Relaxed structures: Hf3SnO8

In Hf3SnO8, every Sn atom was replaced by Si or Pb. Each began in the structure of Hf3SnO8, and the atoms and the lattice relaxed within its symmetry.

Hf3SnO8 (P-43m), relaxed in r2SCAN+SOC:
{"group": "P-43m", "cell": {"a": 5.098}, "sites": [["Hf", "3c", 0, 0.5, 0.5], ["O", "4e", 0.2232, 0.2232, 0.2232], ["O", "4e", 0.2885, 0.2885, 0.7115], ["Sn", "1a", 0, 0, 0]]}

Hf3SiO8 (P-43m), relaxed in r2SCAN:
{"group": "P-43m", "cell": {"a": 4.999}, "sites": [["Hf", "3c", 0, 0.5, 0.5], ["O", "4e", 0.1931, 0.1931, 0.1931], ["O", "4e", 0.3043, 0.3043, 0.6957], ["Si", "1a", 0, 0, 0]]}

Hf3PbO8 (P-43m), unstable to distortion according to a learned potential, relaxed in r2SCAN:
{"group": "P-43m", "cell": {"a": 5.145}, "sites": [["Hf", "3c", 0, 0.5, 0.5], ["O", "4e", 0.2316, 0.2316, 0.2316], ["O", "4e", 0.2863, 0.2863, 0.7137], ["Pb", "1a", 0, 0, 0]]}

Hf3PbO8 (P-43m), unstable to distortion according to a learned potential, relaxed in PBEsol:
{"group": "P-43m", "cell": {"a": 5.134}, "sites": [["Hf", "3c", 0, 0.5, 0.5], ["O", "4e", 0.2327, 0.2327, 0.2327], ["O", "4e", 0.2862, 0.2862, 0.7138], ["Pb", "1a", 0, 0, 0]]}

Hf3PbO8 (P-43m), unstable to distortion according to a learned potential, relaxed in r2SCAN+SOC:
{"group": "P-43m", "cell": {"a": 5.143}, "sites": [["Hf", "3c", 0, 0.5, 0.5], ["O", "4e", 0.2312, 0.2312, 0.2312], ["O", "4e", 0.287, 0.287, 0.713], ["Pb", "1a", 0, 0, 0]]}
